Ti4PbN2 (Cmcm)

Ti4PbN2 was derived from Ti4GeN2 (Cmcm) by replacing Ge by Pb.

The geometry is from r2SCAN (VASP, 520 eV cutoff) under symmetry constraints. Single-point runs followed with mTASK (VASP). Values from PBEsol (VASP) and the machine-learned potential PET-OMAD-S follow a separate relaxation.

Computing times, on virtual CPUs of a shared Intel Xeon server
Method | k-points | One run
r2SCAN (VASP) | 10×10×3 | 3.9 min on 16 CPUs
PBEsol (VASP) | 10×10×3 | 3.3 min on 6 CPUs
mTASK (VASP) | 10×10×3 | 37 min on 8 CPUs
PET-OMAD-S | n/a | under 1 s on 1 CPU
One run is the wall time to compute the 14-atom cell from scratch, at fixed geometry with those k-points, plus any analysis of its bands, orbitals and charges, which differs between methods.

mTASK is a more strongly nonlocal form of the meta-GGA TASK, made for the gaps of low-dimensional materials. The density of states is a broadened average over interpolated bands, and can be 20% or more from the value at the Fermi level itself.

data_Ti4PbN2
_symmetry_space_group_name_H-M 'Cmcm'
_symmetry_Int_Tables_number 63
_cell_length_a 3.246
_cell_length_b 10.682
_cell_length_c 10.996
_cell_angle_alpha 90
_cell_angle_beta 90
_cell_angle_gamma 90
loop_
_atom_site_label
_atom_site_fract_x
_atom_site_fract_y
_atom_site_fract_z
N1 0 0.6331 0.0586
Ti1 0 0 0
Ti2 0 0.6014 0.25
Ti3 0 0.2485 0.0963
Pb1 0 0.1068 0.75

At 0 K, PET-OMAD-S finds no imaginary vibration in a supercell of 56 atoms.

Method | Formation energy (eV/atom) | Volume per atom (Å³) | Bulk modulus (GPa) | Density of states within 0.4 eV of E_F (states/eV per atom)
r2SCAN | −1.139 | 13.62 | n/a | 0.51
PBEsol | −1.145 | 13.27 | n/a | 0.54
PET-OMAD-S | −1.152 | 13.28 | 169 | n/a
mTASK | n/a | n/a | n/a | 0.45

It has no band gap in r2SCAN, and the states at the Fermi level are mainly Ti d. The tight-binding model GFN1-xTB has no result, as it relaxes the parent to another structure.